Y2TeS (R-3m)

Y2TeS was modelled from Y2TeS (P63/mmc; itself a constructed crystal) by relaxing it anew from a structure of space group R-3m.

The DFT code relaxed the cell in r2SCAN, with the DFT code's soft PAW datasets, plane waves to 500 eV, Gaussian smearing of 0.1 eV. A copy was also relaxed with the hybrid HSE06, PBEsol and the machine-learned potential PET-MAD-S 1.6.

Computing times, on virtual CPUs of a shared AMD EPYC server
Method | k-points | One run
r2SCAN | 11×11×11 | 48 s on 1 CPU
PBEsol | 11×11×11 | 25 s on 1 CPU
HSE06 | 9×9×9 | 38 s on 6 CPUs
PET-MAD-S 1.6 | n/a | under 1 s on 1 CPU
One run is the wall time to compute the 4-atom cell from scratch, at fixed geometry with those k-points, plus any analysis of its bands, orbitals and charges, which differs between methods.

The formation energy's elemental references include the S8 molecule. The Fermi velocity is from interpolated bands, which at times puts it 10 to 20% too low. HSE06 tends to make a metal's bands too wide and its moments too large, so a GGA is often nearer to measurement. The density of states is a broadened average over interpolated bands, and can be 20% or more from the value at the Fermi level itself.

The crystal is trigonal (R-3m). Its primitive cell in POSCAR format:
Y2TeS
1.0
2.0457 3.5433 0
-2.0457 3.5433 0
0 -2.3622 6.9154
S Y Te
1 2 1
Direct
0.5 0.5 0.5
0.234 0.234 0.7021
0.766 0.766 0.2979
0 0 0

Property | r2SCAN | HSE06 | PBEsol | PET-MAD-S 1.6
Formation energy (eV/atom) | −1.940 | −1.892 | −1.791 | −1.928
Volume per atom (Å³) | 25.06 | 24.75 | 24.07 | 25.03
Bulk modulus (GPa) | 78 | 79 | 82 | 71
Density of states at E_F (states/eV per atom) | 0.33 | 0.24 | 0.36 | n/a
Shear modulus (GPa) | 40 | 39 | 40 | 39
Debye temperature from elasticity (K) | 303 | 298 | 300 | 299
Highest phonon at Γ (cm⁻¹) | n/a | 315 | 319 | 297
Mean Fermi velocity (10⁵ m/s) | 3.8 | 4.0 | 3.9 | n/a

It has no band gap in r2SCAN, and the states at the Fermi level are mainly Y d. It has none in HSE06 either.

At 0 K, PBEsol finds no imaginary vibration at the zone centre. In r2SCAN another structure, of space group P63/mmc, lies 35 meV/atom lower.